Relaxed structures: MgZnS2

Biaxial strain was applied to MgZnS2 in the (0001) plane. Positive strain is tensile. Indices refer to the conventional cell of the ordered crystal (R3m). On the cubic axes of the simpler crystal in which Mg and Zn aren't told apart, (0001) is of the type {111}. The atoms and the rest of the lattice relaxed, so that the only stress is the imposed one.

MgZnS2 (R3m), relaxed in AM05 (VASP):
{"group": "R3m", "cell": {"a": 3.898, "c": 19.176}, "sites": [["Mg", "3a", 0, 0, 0.9998], ["S", "3a", 0, 0, 0.3784], ["S", "3a", 0, 0, 0.8716], ["Zn", "3a", 0, 0, 0.4996]]}

MgZnS2 (R3m), relaxed in TM (VASP):
{"group": "R3m", "cell": {"a": 3.888, "c": 19.088}, "sites": [["Mg", "3a", 0, 0, 0.9998], ["S", "3a", 0, 0, 0.3778], ["S", "3a", 0, 0, 0.8719], ["Zn", "3a", 0, 0, 0.4999]]}

MgZnS2 (R3m), -1.5% biaxial strain in the (0001) plane, relaxed in r2SCAN (VASP):
{"group": "R3m", "cell": {"a": 3.842, "c": 19.359}, "sites": [["Mg", "3a", 0, 0, 0.001], ["S", "3a", 0, 0, 0.1273], ["S", "3a", 0, 0, 0.6213], ["Zn", "3a", 0, 0, 0.5011]]}

MgZnS2 (R3m), -1.5% biaxial strain in the (0001) plane, relaxed in PBEsol (Quantum ESPRESSO):
{"group": "R3m", "cell": {"a": 3.824, "c": 19.325}, "sites": [["Mg", "3a", 0, 0, 0.9988], ["S", "3a", 0, 0, 0.3794], ["S", "3a", 0, 0, 0.8723], ["Zn", "3a", 0, 0, 0.499]]}

MgZnS2 (R3m), -1.5% biaxial strain in the (0001) plane, relaxed in AM05 (VASP):
{"group": "R3m", "cell": {"a": 3.839, "c": 19.377}, "sites": [["Mg", "3a", 0, 0, 0.9989], ["S", "3a", 0, 0, 0.3793], ["S", "3a", 0, 0, 0.8722], ["Zn", "3a", 0, 0, 0.499]]}

MgZnS2 (R3m), -1.5% biaxial strain in the (0001) plane, relaxed in TM (VASP):
{"group": "R3m", "cell": {"a": 3.829, "c": 19.291}, "sites": [["Mg", "3a", 0, 0, 0.9987], ["S", "3a", 0, 0, 0.3787], ["S", "3a", 0, 0, 0.8725], ["Zn", "3a", 0, 0, 0.4995]]}

MgZnS2 (R3m), -1.5% biaxial strain in the (0001) plane, relaxed in PBEsol+D3(BJ) (SIESTA):
{"group": "R3m", "cell": {"a": 3.819, "c": 19.312}, "sites": [["Mg", "3a", 0, 0, 0.9986], ["S", "3a", 0, 0, 0.3793], ["S", "3a", 0, 0, 0.8725], ["Zn", "3a", 0, 0, 0.499]]}

MgZnS2 (R3m), -3% biaxial strain in the (0001) plane, relaxed in r2SCAN (VASP):
{"group": "R3m", "cell": {"a": 3.783, "c": 19.567}, "sites": [["Mg", "3a", 0, 0, 0.0018], ["S", "3a", 0, 0, 0.1266], ["S", "3a", 0, 0, 0.6203], ["Zn", "3a", 0, 0, 0.5019]]}

MgZnS2 (R3m), -3% biaxial strain in the (0001) plane, relaxed in PBEsol (Quantum ESPRESSO):
{"group": "R3m", "cell": {"a": 3.766, "c": 19.539}, "sites": [["Mg", "3a", 0, 0, 0.9979], ["S", "3a", 0, 0, 0.3803], ["S", "3a", 0, 0, 0.873], ["Zn", "3a", 0, 0, 0.4982]]}

MgZnS2 (R3m), -3% biaxial strain in the (0001) plane, relaxed in AM05 (VASP):
{"group": "R3m", "cell": {"a": 3.781, "c": 19.578}, "sites": [["Mg", "3a", 0, 0, 0.002], ["S", "3a", 0, 0, 0.1271], ["S", "3a", 0, 0, 0.6198], ["Zn", "3a", 0, 0, 0.5017]]}

MgZnS2 (R3m), -3% biaxial strain in the (0001) plane, relaxed in TM (VASP):
{"group": "R3m", "cell": {"a": 3.771, "c": 19.523}, "sites": [["Mg", "3a", 0, 0, 0.9979], ["S", "3a", 0, 0, 0.3797], ["S", "3a", 0, 0, 0.8734], ["Zn", "3a", 0, 0, 0.4984]]}

MgZnS2 (R3m), -3% biaxial strain in the (0001) plane, relaxed in PBEsol+D3(BJ) (SIESTA):
{"group": "R3m", "cell": {"a": 3.761, "c": 19.533}, "sites": [["Mg", "3a", 0, 0, 0.9977], ["S", "3a", 0, 0, 0.3802], ["S", "3a", 0, 0, 0.8733], ["Zn", "3a", 0, 0, 0.4982]]}

MgZnS2 (R3m), -4.5% biaxial strain in the (0001) plane, relaxed in r2SCAN (VASP):
{"group": "R3m", "cell": {"a": 3.725, "c": 19.766}, "sites": [["Mg", "3a", 0, 0, 0.9973], ["S", "3a", 0, 0, 0.3805], ["S", "3a", 0, 0, 0.8741], ["Zn", "3a", 0, 0, 0.4974]]}

MgZnS2 (R3m), -4.5% biaxial strain in the (0001) plane, relaxed in PBEsol (Quantum ESPRESSO):
{"group": "R3m", "cell": {"a": 3.707, "c": 19.752}, "sites": [["Mg", "3a", 0, 0, 0.003], ["S", "3a", 0, 0, 0.1262], ["S", "3a", 0, 0, 0.6188], ["Zn", "3a", 0, 0, 0.5026]]}

MgZnS2 (R3m), -4.5% biaxial strain in the (0001) plane, relaxed in AM05 (VASP):
{"group": "R3m", "cell": {"a": 3.722, "c": 19.784}, "sites": [["Mg", "3a", 0, 0, 0.9972], ["S", "3a", 0, 0, 0.3811], ["S", "3a", 0, 0, 0.8737], ["Zn", "3a", 0, 0, 0.4975]]}

MgZnS2 (R3m), -4.5% biaxial strain in the (0001) plane, relaxed in TM (VASP):
{"group": "R3m", "cell": {"a": 3.713, "c": 19.779}, "sites": [["Mg", "3a", 0, 0, 0.0028], ["S", "3a", 0, 0, 0.1255], ["S", "3a", 0, 0, 0.6192], ["Zn", "3a", 0, 0, 0.5031]]}

MgZnS2 (R3m), -4.5% biaxial strain in the (0001) plane, relaxed in PBEsol+D3(BJ) (SIESTA):
{"group": "R3m", "cell": {"a": 3.703, "c": 19.755}, "sites": [["Mg", "3a", 0, 0, 0.0032], ["S", "3a", 0, 0, 0.1258], ["S", "3a", 0, 0, 0.6189], ["Zn", "3a", 0, 0, 0.5027]]}

MgZnS2 (R3m), -4.5% biaxial strain in the (0001) plane, other dimensions held, relaxed in r2SCAN (VASP):
{"group": "R3m", "cell": {"a": 3.725, "c": 19.166}, "sites": [["Mg", "3a", 0, 0, 0.9979], ["S", "3a", 0, 0, 0.3796], ["S", "3a", 0, 0, 0.8734], ["Zn", "3a", 0, 0, 0.4984]]}

MgZnS2 (R3m), -4.5% biaxial strain in the (0001) plane, other dimensions held, relaxed in PBEsol (Quantum ESPRESSO):
{"group": "R3m", "cell": {"a": 3.707, "c": 19.114}, "sites": [["Mg", "3a", 0, 0, 0.0024], ["S", "3a", 0, 0, 0.127], ["S", "3a", 0, 0, 0.6198], ["Zn", "3a", 0, 0, 0.5015]]}

MgZnS2 (R3m), -4.5% biaxial strain in the (0001) plane, other dimensions held, relaxed in AM05 (VASP):
{"group": "R3m", "cell": {"a": 3.722, "c": 19.176}, "sites": [["Mg", "3a", 0, 0, 0.9978], ["S", "3a", 0, 0, 0.3802], ["S", "3a", 0, 0, 0.873], ["Zn", "3a", 0, 0, 0.4985]]}

MgZnS2 (R3m), -4.5% biaxial strain in the (0001) plane, other dimensions held, relaxed in TM (VASP):
{"group": "R3m", "cell": {"a": 3.713, "c": 19.087}, "sites": [["Mg", "3a", 0, 0, 0.0023], ["S", "3a", 0, 0, 0.1266], ["S", "3a", 0, 0, 0.6204], ["Zn", "3a", 0, 0, 0.5013]]}

MgZnS2 (R3m), -4.5% biaxial strain in the (0001) plane, other dimensions held, relaxed in PBEsol+D3(BJ) (SIESTA):
{"group": "R3m", "cell": {"a": 3.703, "c": 19.091}, "sites": [["Mg", "3a", 0, 0, 0.0025], ["S", "3a", 0, 0, 0.1267], ["S", "3a", 0, 0, 0.6199], ["Zn", "3a", 0, 0, 0.5016]]}
